Computed properties of SnPb3Te4 (R3m)

SnPb3Te4 was modelled from GeTe (R3m) by replacing 25% of the Ge by Sn in an ordered pattern, then replacing Ge by Pb.

The geometry is from PBEsol (VASP, 500 eV cutoff) under symmetry constraints. Single-point runs followed with the hybrid HSEsol (VASP). Values from the machine-learned potential PET-OMat-S and r2SCAN (VASP) follow a separate relaxation.

Computing times, on virtual CPUs of a shared Intel Xeon server
Method | k-points | One run
PBEsol (VASP) | 6×6×6 | 2.9 min on 1 CPU
r2SCAN (VASP) | 6×6×6 | 3.7 min on 2 CPUs
HSEsol (VASP) | 4×4×4 | 9.6 min on 16 CPUs
PET-OMat-S | n/a | under 1 s on 1 CPU
One run is the wall time to compute the 8-atom cell from scratch, at fixed geometry with those k-points, plus any analysis of its bands, orbitals and charges, which differs between methods.

The relaxed crystal lies within 0.1 Å of the higher symmetry Pm-3m. In a test of crystals so near a higher symmetry, about one in twenty had stopped over 1 meV per atom short of its minimum. Spin-orbit coupling is left out of the properties listed below, though the crystal holds Pb and Te.

The crystal is trigonal (R3m). Its primitive cell in POSCAR format:
SnPb3Te4
1.0
-4.5303 -2.6156 3.6997
-4.5303 2.6156 -3.6997
0 -5.2311 -3.6997
Sn Pb Te
1 3 4
Direct
0.9929 0.0071 0.0071
0.9893 0.5101 0.5101
0.4899 0.0107 0.5101
0.4899 0.5101 0.0107
0.4886 0.5114 0.5114
0.4877 0.0111 0.0111
0.9889 0.5123 0.0111
0.9889 0.0111 0.5123

Sn has 6 Te at 3.17 to 3.24 Å.

Property | PBEsol | HSEsol | PET-OMat-S | r2SCAN
Band gap (eV) | 0.00 | 0.22 | n/a | 0.35
Formation energy (eV/atom) | −0.350 | n/a | −0.382 | n/a
Volume per atom (Å³) | 32.88 | n/a | 35.28 | 34.62
Bulk modulus (GPa) | n/a | n/a | 30 | n/a
Highest TO phonon at Γ (cm⁻¹) | 85 | n/a | 80 | 79

It has no band gap in PBEsol.

The measured highest zone-centre phonon is 35.7 cm⁻¹ at 300 K (Yakovlev et al., 2020; on samples of about this composition whose sites are disordered), while PBEsol gives 85 cm⁻¹.

The polar vibrations of monochalcogenides of Ge, Sn or Pb are sensitive to the pseudopotential, the basis and, with a narrow gap or none, the k-mesh. Under one functional, two programs can differ on them by tens of cm⁻¹, and even on whether the cell is stable, so a difference between methods needn't come from the functional. At 0 K, PBEsol finds no imaginary vibration at the zone centre.